Relaxed structures: TaN

Shear strain was applied to TaN between [1-100] and [11-20]. The strain is the decrease of the right angle between them, in hundredths of a radian. Only the atoms relaxed in the strained cells.

TaN (P-6m2), relaxed in SG4 (VASP):
{"group": "P-6m2", "cell": {"a": 2.924, "c": 2.872}, "sites": [["N", "1b", 0, 0, 0.5], ["Ta", "1e", "2/3", "1/3", 0]]}

TaN (P-6m2), relaxed in rev-vdW-DF2 (CP2K):
{"group": "P-6m2", "cell": {"a": 2.933, "c": 2.881}, "sites": [["N", "1b", 0, 0, 0.5], ["Ta", "1e", "2/3", "1/3", 0]]}

TaN (P-6m2), +2.25% shear strain between [1-100] and [11-20], relaxed in r2SCAN (our DFT code):
{"group": "Pm", "cell": {"a": 2.908, "b": 2.884, "c": 2.936, "beta": 119.03}, "sites": [["N", "1b", 0.3334, 0.5, 0.6663], ["Ta", "1a", 0, 0, 0.0003]]}

TaN (P-6m2), +2.25% shear strain between [1-100] and [11-20], relaxed in PBEsol (our DFT code):
{"group": "Pm", "cell": {"a": 2.896, "b": 2.871, "c": 2.924, "beta": 119.03}, "sites": [["N", "1b", 0.3334, 0.5, 0.6661], ["Ta", "1a", 0, 0, 0.0006]]}

TaN (P-6m2), +2.25% shear strain between [1-100] and [11-20], relaxed in SG4 (VASP):
{"group": "Pm", "cell": {"a": 2.896, "b": 2.872, "c": 2.924, "beta": 119.03}, "sites": [["N", "1b", 0.3334, 0.5, 0.6661], ["Ta", "1a", 0, 0, 0.0006]]}

TaN (P-6m2), +2.25% shear strain between [1-100] and [11-20], relaxed in HSE06 (our DFT code):
{"group": "Pm", "cell": {"a": 2.899, "b": 2.875, "c": 2.928, "beta": 119.03}, "sites": [["N", "1b", 0.3334, 0.5, 0.6663], ["Ta", "1a", 0, 0, 0.0003]]}

TaN (P-6m2), +2.25% shear strain between [1-100] and [11-20], relaxed in rev-vdW-DF2 (CP2K):
{"group": "Pm", "cell": {"a": 2.905, "b": 2.881, "c": 2.933, "beta": 119.03}, "sites": [["N", "1b", 0.3334, 0.5, 0.6662], ["Ta", "1a", 0, 0, 0.0005]]}

TaN (P-6m2), +4.5% shear strain between [1-100] and [11-20], relaxed in r2SCAN (our DFT code):
{"group": "Pm", "cell": {"a": 2.879, "b": 2.884, "c": 2.937, "beta": 118.05}, "sites": [["N", "1b", 0.6666, 0.5, 0.3341], ["Ta", "1a", 0.0001, 0, 0.9993]]}

TaN (P-6m2), +4.5% shear strain between [1-100] and [11-20], relaxed in PBEsol (our DFT code):
{"group": "Pm", "cell": {"a": 2.867, "b": 2.871, "c": 2.925, "beta": 118.05}, "sites": [["N", "1b", 0.6665, 0.5, 0.3345], ["Ta", "1a", 0.0001, 0, 0.9988]]}

TaN (P-6m2), +4.5% shear strain between [1-100] and [11-20], relaxed in SG4 (VASP):
{"group": "Pm", "cell": {"a": 2.867, "b": 2.872, "c": 2.925, "beta": 118.05}, "sites": [["N", "1b", 0.6666, 0.5, 0.3346], ["Ta", "1a", 0.0001, 0, 0.9988]]}

TaN (P-6m2), +4.5% shear strain between [1-100] and [11-20], relaxed in HSE06 (our DFT code):
{"group": "Pm", "cell": {"a": 2.871, "b": 2.875, "c": 2.929, "beta": 118.05}, "sites": [["N", "1b", 0.6665, 0.5, 0.334], ["Ta", "1a", 0.0001, 0, 0.9994]]}

TaN (P-6m2), +4.5% shear strain between [1-100] and [11-20], relaxed in rev-vdW-DF2 (CP2K):
{"group": "Pm", "cell": {"a": 2.876, "b": 2.881, "c": 2.934, "beta": 118.05}, "sites": [["N", "1b", 0.6666, 0.5, 0.3343], ["Ta", "1a", 0.0001, 0, 0.999]]}

TaN (P-6m2), +6.75% shear strain between [1-100] and [11-20], relaxed in r2SCAN (our DFT code):
{"group": "Pm", "cell": {"a": 2.851, "b": 2.884, "c": 2.938, "beta": 117.07}, "sites": [["N", "1b", 0.6663, 0.5, 0.3344], ["Ta", "1a", 0.0003, 0, 0.999]]}

TaN (P-6m2), +6.75% shear strain between [1-100] and [11-20], relaxed in PBEsol (our DFT code):
{"group": "Pm", "cell": {"a": 2.839, "b": 2.871, "c": 2.926, "beta": 117.07}, "sites": [["N", "1b", 0.6663, 0.5, 0.335], ["Ta", "1a", 0.0004, 0, 0.9983]]}

TaN (P-6m2), +6.75% shear strain between [1-100] and [11-20], relaxed in SG4 (VASP):
{"group": "Pm", "cell": {"a": 2.839, "b": 2.872, "c": 2.926, "beta": 117.07}, "sites": [["N", "1b", 0.6663, 0.5, 0.3351], ["Ta", "1a", 0.0004, 0, 0.9982]]}

TaN (P-6m2), +6.75% shear strain between [1-100] and [11-20], relaxed in HSE06 (our DFT code):
{"group": "Pm", "cell": {"a": 2.843, "b": 2.875, "c": 2.929, "beta": 117.07}, "sites": [["N", "1b", 0.6664, 0.5, 0.3344], ["Ta", "1a", 0.0003, 0, 0.999]]}

TaN (P-6m2), +6.75% shear strain between [1-100] and [11-20], relaxed in rev-vdW-DF2 (CP2K):
{"group": "Pm", "cell": {"a": 2.848, "b": 2.881, "c": 2.935, "beta": 117.07}, "sites": [["N", "1b", 0.6663, 0.5, 0.3348], ["Ta", "1a", 0.0004, 0, 0.9986]]}
